Crystal record: La2ScInO6 (P4/mmm)

This crystal was modelled from La2GaAlO6 (P4/mmm; itself made from LaAlO3 by substitution) by replacing Ga by Sc, then replacing Al by In.

Structure relaxed by PBEsol in the program VASP. Also run on that structure: rSCAN (VASP). Relaxed separately: the machine-learned potential PET-OMat-S.

Computing times, on virtual CPUs of a shared server
Method | k-points | One run
PBEsol (VASP) | 8×8×4 | 2.5 min on 2 CPUs
rSCAN (VASP) | 8×8×4 | 13 min on 2 CPUs
PET-OMat-S | n/a | under 1 s on 1 CPU
One run is the wall time to compute the 10-atom cell from scratch, at fixed geometry with those k-points, plus any analysis of its bands, orbitals and charges, which differs between methods.

A machine-learned potential finds that this structure, once disturbed, distorts and gains at least 263 meV per atom.

The crystal is tetragonal (P4/mmm). Its primitive cell in extended XYZ format, in Å:
10
Lattice="4.0797 0 0 0 4.0797 0 0 0 8.1432" pbc="T T T"
O 2.04 0 0
O 0 2.04 0
O 0 0 1.995
O 2.04 0 4.072
O 0 2.04 4.072
O 0 0 6.148
In 0 0 4.072
Sc 0 0 0
La 2.04 2.04 2.009
La 2.04 2.04 6.135

Sc has 6 O at 1.99 to 2.04 Å; In has 6 O at 2.04 to 2.08 Å.

Band gap (eV): PBEsol gives 1.84, rSCAN gives 2.31
Formation energy (eV/atom): PBEsol gives −2.870
Volume per atom (Å³): PBEsol gives 13.55, PET-OMat-S gives 14.04
Harmonic-mean electron mass (m_e): PBEsol gives 0.704

In PBEsol the gap is indirect; the valence edge is mainly O p; the conduction edge is mainly La d.

At 0 K, PET-OMat-S finds it unstable, with imaginary vibration at the zone centre (down to 170i cm⁻¹).